Relaxed structures: Cu2InGaO4

Hydrostatic pressure was applied to Cu2InGaO4. The atoms and the lattice relaxed at each pressure.

Cu2InGaO4 (C2/m), at 2.5 GPa, relaxed in r2SCAN (our DFT code):
{"group": "C2/m", "cell": {"a": 11.589, "b": 3.103, "c": 5.429, "beta": 98.45}, "sites": [["Cu", "4i", 0.2486, 0, 0.2189], ["Ga", "2b", 0, 0.5, 0], ["In", "2c", 0, 0, 0.5], ["O", "4i", 0.089, 0, 0.1761], ["O", "4i", 0.0913, 0.5, 0.7207]]}

Cu2InGaO4 (C2/m), at 2.5 GPa, relaxed in PBEsol (our DFT code):
{"group": "C2/m", "cell": {"a": 11.563, "b": 3.102, "c": 5.433, "beta": 98.49}, "sites": [["Cu", "4i", 0.2486, 0, 0.217], ["Ga", "2b", 0, 0.5, 0], ["In", "2c", 0, 0, 0.5], ["O", "4i", 0.0893, 0, 0.1763], ["O", "4i", 0.0918, 0.5, 0.7208]]}

Cu2InGaO4 (C2/m), at 5 GPa, relaxed in r2SCAN (our DFT code):
{"group": "C2/m", "cell": {"a": 11.566, "b": 3.08, "c": 5.395, "beta": 98.38}, "sites": [["Cu", "4i", 0.2485, 0, 0.2197], ["Ga", "2b", 0, 0.5, 0], ["In", "2c", 0, 0, 0.5], ["O", "4i", 0.0891, 0, 0.1761], ["O", "4i", 0.0917, 0.5, 0.7208]]}

Cu2InGaO4 (C2/m), at 5 GPa, relaxed in PBEsol (our DFT code):
{"group": "C2/m", "cell": {"a": 11.542, "b": 3.078, "c": 5.397, "beta": 98.41}, "sites": [["Cu", "4i", 0.2484, 0, 0.218], ["Ga", "2b", 0, 0.5, 0], ["In", "2c", 0, 0, 0.5], ["O", "4i", 0.0895, 0, 0.1763], ["O", "4i", 0.0923, 0.5, 0.7209]]}

Cu2InGaO4 (C2/m), at 7.5 GPa, relaxed in r2SCAN (our DFT code):
{"group": "C2/m", "cell": {"a": 11.543, "b": 3.059, "c": 5.364, "beta": 98.28}, "sites": [["Cu", "4i", 0.2484, 0, 0.2206], ["Ga", "2b", 0, 0.5, 0], ["In", "2c", 0, 0, 0.5], ["O", "4i", 0.0892, 0, 0.1759], ["O", "4i", 0.0922, 0.5, 0.7208]]}

Cu2InGaO4 (C2/m), at 7.5 GPa, relaxed in PBEsol (our DFT code):
{"group": "C2/m", "cell": {"a": 11.522, "b": 3.056, "c": 5.363, "beta": 98.3}, "sites": [["Cu", "4i", 0.2483, 0, 0.219], ["Ga", "2b", 0, 0.5, 0], ["In", "2c", 0, 0, 0.5], ["O", "4i", 0.0896, 0, 0.1761], ["O", "4i", 0.0928, 0.5, 0.721]]}

Cu2InGaO4 (C2/m), at 7.5 GPa, relaxed in LDA (CP2K):
{"group": "C2/m", "cell": {"a": 11.493, "b": 3.039, "c": 5.342, "beta": 98.19}, "sites": [["Cu", "4i", 0.2482, 0, 0.2147], ["Ga", "2b", 0, 0.5, 0], ["In", "2c", 0, 0, 0.5], ["O", "4i", 0.0894, 0, 0.1755], ["O", "4i", 0.0928, 0.5, 0.7214]]}
